Relaxed structures: BeZn4Se5

In BeZn4Se5, every Se atom was replaced by S or Te. Each began in the structure of BeZn4Se5, and the atoms and the lattice relaxed within its symmetry.

BeZn4S5 (I-4m2), held on the lattice of BeZn4Se5, relaxed in PBE (Quantum ESPRESSO):
{"group": "I-4m2", "cell": {"a": 3.961, "c": 28.291}, "sites": [["Be", "2b", 0, 0, 0.5], ["S", "2c", 0, 0.5, 0.25], ["S", "4f", 0, 0.5, 0.042], ["S", "4f", 0, 0.5, 0.6462], ["Zn", "4e", 0, 0, 0.0943], ["Zn", "4e", 0, 0, 0.3019]]}
